Relaxed structures: CoPt2Al4

Films of CoPt2Al4 were cut with (0001) or (10-11) faces. Each has the bulk's composition, and bare surfaces. Indices refer to the conventional cell of the ordered crystal (R-3m). The in-plane lattice was held at the bulk's, and all atoms relaxed.

CoPt2Al4 (R-3m), relaxed in PBEsol:
{"group": "R-3m", "cell": {"a": 4.166, "c": 20.271}, "sites": [["Al", "6c", 0, 0, 0.1273], ["Al", "6c", 0, 0, 0.3777], ["Co", "3a", 0, 0, 0], ["Pt", "6c", 0, 0, 0.2522]]}

The (0001) surface of CoPt2Al4 (R-3m), 13.5 Å film, relaxed in r2SCAN:
14
Lattice="4.1694 0 0 -2.0847 3.6108 0 0 0 24.9179" pbc="T T F"
Al 2.085 1.204 6.61
Pt 0 0 7.416
Al 0 2.407 8.149
Co 2.085 1.204 9.109
Al 0 0 9.944
Pt 0 2.407 10.718
Al 2.085 1.204 11.661
Al 0 2.407 13.257
Pt 2.085 1.204 14.2
Al 0 0 14.974
Co 0 2.407 15.809
Al 2.085 1.204 16.768
Pt 0 0 17.502
Al 0 2.407 18.308

The (0001) surface of CoPt2Al4 (R-3m), 13.5 Å film, relaxed in PBEsol:
14
Lattice="4.1656 0 0 -2.0828 3.6075 0 0 0 24.9179" pbc="T T F"
Al 2.083 1.202 6.612
Pt 0 0 7.419
Al 0 2.405 8.161
Co 2.083 1.202 9.116
Al 0 0 9.948
Pt 0 2.405 10.72
Al 2.083 1.202 11.662
Al 0 2.405 13.256
Pt 2.083 1.202 14.198
Al 0 0 14.97
Co 0 2.405 15.802
Al 2.083 1.202 16.757
Pt 0 0 17.499
Al 0 2.405 18.306

The (10-11) surface of CoPt2Al4 (R-3m), 10.7 Å film, relaxed in r2SCAN:
21
Lattice="7.1855 0.002 0 -1.2107 3.9897 0 0 0 22.7867" pbc="T T F"
Al 1.1 0.334 6.672
Pt 4.766 3.625 7.06
Al 2.422 2.914 7.469
Co 0.098 2.208 7.815
Al 4.78 1.451 8.175
Pt 2.386 0.724 8.779
Al 5.926 3.977 9.187
Al 1.257 2.56 10.071
Pt 6.042 1.833 10.473
Al 3.664 1.112 10.936
Co 1.212 0.368 11.393
Al 4.735 3.615 11.851
Pt 2.357 2.894 12.313
Al -0.044 2.165 12.716
Al 2.472 0.75 13.6
Pt 0.038 0.012 14.007
Al 3.618 3.277 14.611
Co 1.115 2.517 14.972
Al 5.976 1.814 15.318
Pt 3.633 1.102 15.727
Al 1.324 0.402 16.114

The (10-11) surface of CoPt2Al4 (R-3m), 10.7 Å film, relaxed in PBEsol:
21
Lattice="7.1723 0 0 -1.2096 3.9861 0 0 0 22.7867" pbc="T T F"
Al 1.099 0.333 6.665
Pt 4.758 3.621 7.062
Al 2.417 2.91 7.464
Co 0.093 2.205 7.825
Al 4.774 1.449 8.18
Pt 2.381 0.722 8.779
Al 5.914 3.971 9.192
Al 1.258 2.558 10.072
Pt 6.03 1.83 10.475
Al 3.656 1.11 10.937
Co 1.21 0.367 11.393
Al 4.726 3.611 11.85
Pt 2.352 2.89 12.311
Al -0.048 2.162 12.715
Al 2.468 0.749 13.594
Pt 0.038 0.012 14.007
Al 3.608 3.272 14.606
Co 1.117 2.515 14.962
Al 5.965 1.81 15.323
Pt 3.624 1.1 15.725
Al 1.32 0.401 16.122
